Relaxed structures: CsLaCdTe3

In CsLaCdTe3, a fraction x of the Cd atoms was replaced by Zn. Every composition used one cell of 12 atoms with 2 of these sites, and the atoms and the lattice relaxed.

CsLaCdTe3 (Cmcm), relaxed in r2SCAN+SOC:
{"group": "Cmcm", "cell": {"a": 4.698, "b": 17.031, "c": 12.3}, "sites": [["Cd", "4c", 0, 0.4628, 0.25], ["Cs", "4c", 0, 0.2526, 0.75], ["La", "4a", 0, 0, 0], ["Te", "4c", 0, 0.0645, 0.25], ["Te", "8f", 0, 0.3746, 0.0567]]}

Cs2La2ZnCdTe6 (Amm2), relaxed in PBEsol:
{"group": "Amm2", "cell": {"a": 12.018, "b": 4.555, "c": 16.704}, "sites": [["Cd", "2a", 0, 0, 0.463], ["Cs", "2a", 0, 0, 0.7488], ["Cs", "2b", 0.5, 0, 0.2546], ["La", "4c", 0.2507, 0, 0.0001], ["Te", "2a", 0, 0, 0.0682], ["Te", "2b", 0.5, 0, 0.9394], ["Te", "4c", 0.1943, 0, 0.3715], ["Te", "4c", 0.3186, 0, 0.6239], ["Zn", "2b", 0.5, 0, 0.5353]]}

Cs2La2ZnCdTe6 (Amm2), relaxed in r2SCAN+SOC:
{"group": "Amm2", "cell": {"a": 12.266, "b": 4.64, "c": 17.024}, "sites": [["Cd", "2a", 0, 0, 0.4616], ["Cs", "2a", 0, 0, 0.7471], ["Cs", "2b", 0.5, 0, 0.2561], ["La", "4c", 0.2512, 0, 0.9999], ["Te", "2a", 0, 0, 0.065], ["Te", "2b", 0.5, 0, 0.9426], ["Te", "4c", 0.1935, 0, 0.373], ["Te", "4c", 0.3192, 0, 0.6222], ["Zn", "2b", 0.5, 0, 0.5376]]}

CsLaZnTe3 (Cmcm), relaxed in r2SCAN:
{"group": "Cmcm", "cell": {"a": 4.583, "b": 17.009, "c": 12.235}, "sites": [["Cs", "4c", 0, 0.2567, 0.75], ["La", "4a", 0, 0, 0], ["Te", "4c", 0, 0.0576, 0.25], ["Te", "8f", 0, 0.3763, 0.0691], ["Zn", "4c", 0, 0.4614, 0.25]]}

CsLaZnTe3 (Cmcm), relaxed in PBEsol:
{"group": "Cmcm", "cell": {"a": 4.499, "b": 16.701, "c": 12.004}, "sites": [["Cs", "4c", 0, 0.2551, 0.75], ["La", "4a", 0, 0, 0], ["Te", "4c", 0, 0.0609, 0.25], ["Te", "8f", 0, 0.3747, 0.0686], ["Zn", "4c", 0, 0.4636, 0.25]]}
